Relaxed structures: Fe7PtNi6

The amount of Co in Fe7PtNi6 was varied, by putting it in place of one Fe atom (site 1 of 4) in cells of 28 and 14 atoms. In each cell the atoms and the lattice relaxed.

Fe7PtNi6 (P4/mmm), spin-polarized, relaxed in AM05 (VASP):
{"group": "P4/mmm", "cell": {"a": 2.523, "c": 24.585}, "sites": [["Fe", "1a", 0, 0, 0], ["Fe", "2g", 0, 0, 0.1401], ["Fe", "2g", 0, 0, 0.2802], ["Fe", "2g", 0, 0, 0.4202], ["Ni", "2h", 0.5, 0.5, 0.07], ["Ni", "2h", 0.5, 0.5, 0.21], ["Ni", "2h", 0.5, 0.5, 0.3502], ["Pt", "1d", 0.5, 0.5, 0.5]]}

Co substituting for Fe (site 1 of 4) in Fe7PtNi6 (P4/mmm), 7.14% Co, spin-polarized, relaxed in PBEsol (our DFT code):
28
Lattice="-2.5235 2.5235 0 -2.5235 -2.5235 0 2.5235 0 24.6276" pbc="T T T"
Fe -2.523 0 -0.002
Fe 0 0 -0.002
Ni -1.262 -1.262 1.726
Ni -1.262 1.262 1.726
Fe -2.523 0 3.454
Fe 0 0 3.454
Ni -1.262 -1.262 5.179
Ni -1.262 1.262 5.179
Fe -2.523 0 6.909
Fe 0 0 6.908
Ni -1.262 -1.262 8.636
Ni -1.262 1.262 8.636
Fe -2.523 0 10.362
Fe 0 0 10.354
Pt -1.262 -1.262 12.329
Pt -1.262 1.262 12.329
Fe -2.523 0 14.283
Co 0 0 14.268
Ni -1.262 -1.262 15.984
Ni -1.262 1.262 15.984
Fe -2.523 0 17.718
Fe 0 0 17.719
Ni -1.262 -1.262 19.443
Ni -1.262 1.262 19.443
Fe -2.523 0 21.171
Fe 0 0 21.171
Ni -1.262 -1.262 22.899
Ni -1.262 1.262 22.899

Co substituting for Fe (site 1 of 4) in Fe7PtNi6 (P4/mmm), 14.3% Co, spin-polarized, relaxed in PBEsol (our DFT code):
14
Lattice="2.5194 0 0 0 2.5194 0 0 0 24.6478" pbc="T T T"
Ni 1.26 1.26 1.727
Fe 0 0 3.457
Ni 1.26 1.26 5.185
Fe 0 0 6.917
Ni 1.26 1.26 8.652
Fe 0 0 10.373
Pt 1.26 1.26 12.352
Co 0 0 14.285
Ni 1.26 1.26 15.979
Fe 0 0 17.73
Ni 1.26 1.26 19.454
Fe 0 0 21.186
Ni 1.26 1.26 22.917
Fe 0 0 24.645

Co substituting for Fe (site 1 of 4) in Fe7PtNi6 (P4/mmm), 14.3% Co, spin-polarized, relaxed in AM05 (VASP):
14
Lattice="2.5158 0 0 0 2.5158 0 0 0 24.6131" pbc="T T T"
Ni 1.258 1.258 1.725
Fe 0 0 3.454
Ni 1.258 1.258 5.18
Fe 0 0 6.911
Ni 1.258 1.258 8.644
Fe 0 0 10.364
Pt 1.258 1.258 12.339
Co 0 0 14.262
Ni 1.258 1.258 15.95
Fe 0 0 17.701
Ni 1.258 1.258 19.422
Fe 0 0 21.154
Ni 1.258 1.258 22.883
Fe 0 0 24.61

Co substituting for Fe (site 1 of 4) in Fe7PtNi6 (P4/mmm), 14.3% Co, spin-polarized, relaxed in HSE06 (our DFT code) (doubtful: it relaxed to a cell whose proportions differ from the given one's by over 8%):
14
Lattice="2.6839 0 0 0 2.6839 0 0 0 23.777" pbc="T T T"
Ni 1.342 1.342 1.66
Fe 0 0 3.317
Ni 1.342 1.342 4.974
Fe 0 0 6.643
Ni 1.342 1.342 8.251
Fe 0 0 9.985
Pt 1.342 1.342 11.892
Co 0 0 13.81
Ni 1.342 1.342 15.549
Fe 0 0 17.121
Ni 1.342 1.342 18.799
Fe 0 0 20.448
Ni 1.342 1.342 22.107
Fe 0 0 23.772
